Relaxed structures: Mg2Pb3S5

One point defect at a time was put into Mg2Pb3S5: Pb vacancy (site 2 of 2); S-on-Pb antisite (site 2 of 2). The perfect cell has 40 atoms. Its lattice was held, and the atoms relaxed.

A neutral Pb vacancy (site 2 of 2) in Mg2Pb3S5 (C2/m), 40-atom cell, relaxed in r2SCAN:
{"group": "C2/m", "cell": {"a": 13.786, "b": 7.959, "c": 17.351, "beta": 105.36}, "sites": [["Mg", "4i", 0.1948, 0.5, 0.0877], ["Mg", "4i", 0.1966, 0, 0.0883], ["Mg", "8j", 0.0533, 0.252, 0.9123], ["Pb", "2d", 0, 0.5, 0.5], ["Pb", "4f", 0.25, 0.25, 0.5], ["Pb", "4i", 0.0927, 0, 0.2845], ["Pb", "4i", 0.0965, 0.5, 0.289], ["Pb", "8j", 0.1542, 0.247, 0.7152], ["S", "2a", 0, 0, 0], ["S", "2b", 0, 0.5, 0], ["S", "4e", 0.25, 0.25, 0], ["S", "4i", 0.1093, 0, 0.8295], ["S", "4i", 0.1108, 0.5, 0.8307], ["S", "4i", 0.203, 0.5, 0.6086], ["S", "4i", 0.2047, 0, 0.6108], ["S", "8j", 0.0468, 0.252, 0.3888], ["S", "8j", 0.1408, 0.2483, 0.1688]]}

A neutral S-on-Pb antisite (site 2 of 2) in Mg2Pb3S5 (C2/m), 40-atom cell, relaxed in r2SCAN:
{"group": "C2", "cell": {"a": 13.786, "b": 7.959, "c": 17.351, "beta": 105.36}, "sites": [["Mg", "4c", 0.0567, 0.7476, 0.4118], ["Mg", "4c", 0.0589, 0.2553, 0.4136], ["Mg", "4c", 0.1935, 0.5061, 0.5862], ["Mg", "4c", 0.1948, 0.9903, 0.5821], ["Pb", "2a", 0, 0.462, 0], ["Pb", "4c", 0.0851, 0.5054, 0.782], ["Pb", "4c", 0.0896, 0.002, 0.7796], ["Pb", "4c", 0.1606, 0.7563, 0.2148], ["Pb", "4c", 0.1616, 0.2488, 0.2201], ["Pb", "4c", 0.2455, 0.2493, 0.9918], ["S", "2a", 0, 0.9323, 0], ["S", "2b", 0, 0.011, 0.5], ["S", "2b", 0, 0.5015, 0.5], ["S", "4c", 0.037, 0.7772, 0.915], ["S", "4c", 0.0426, 0.2491, 0.8823], ["S", "4c", 0.1134, 0.0021, 0.3315], ["S", "4c", 0.1213, 0.5008, 0.3353], ["S", "4c", 0.1307, 0.2638, 0.6795], ["S", "4c", 0.136, 0.754, 0.6631], ["S", "4c", 0.205, 0.5003, 0.1094], ["S", "4c", 0.2231, 0.0024, 0.1203], ["S", "4c", 0.2475, 0.2519, 0.5046]]}

A neutral S-on-Pb antisite (site 2 of 2) in Mg2Pb3S5 (C2/m), 40-atom cell, relaxed in PBEsol:
{"group": "C2", "cell": {"a": 13.685, "b": 7.901, "c": 17.143, "beta": 105.41}, "sites": [["Mg", "4c", 0.0564, 0.7489, 0.412], ["Mg", "4c", 0.0589, 0.2554, 0.4129], ["Mg", "4c", 0.1939, 0.9954, 0.5842], ["Mg", "4c", 0.194, 0.5053, 0.5865], ["Pb", "2a", 0, 0.4658, 0], ["Pb", "4c", 0.086, 0.5045, 0.7836], ["Pb", "4c", 0.0904, 0, 0.7812], ["Pb", "4c", 0.1605, 0.2479, 0.2189], ["Pb", "4c", 0.1607, 0.7558, 0.2154], ["Pb", "4c", 0.2464, 0.2493, 0.9941], ["S", "2a", 0, 0.9361, 0], ["S", "2b", 0, 0.0087, 0.5], ["S", "2b", 0, 0.5024, 0.5], ["S", "4c", 0.0358, 0.7783, 0.9129], ["S", "4c", 0.0437, 0.2462, 0.8857], ["S", "4c", 0.113, 0.0013, 0.3309], ["S", "4c", 0.1204, 0.5026, 0.3337], ["S", "4c", 0.1306, 0.2616, 0.6782], ["S", "4c", 0.1365, 0.7531, 0.6655], ["S", "4c", 0.2048, 0.4991, 0.1093], ["S", "4c", 0.2208, 0.0031, 0.1185], ["S", "4c", 0.2476, 0.2522, 0.5037]]}
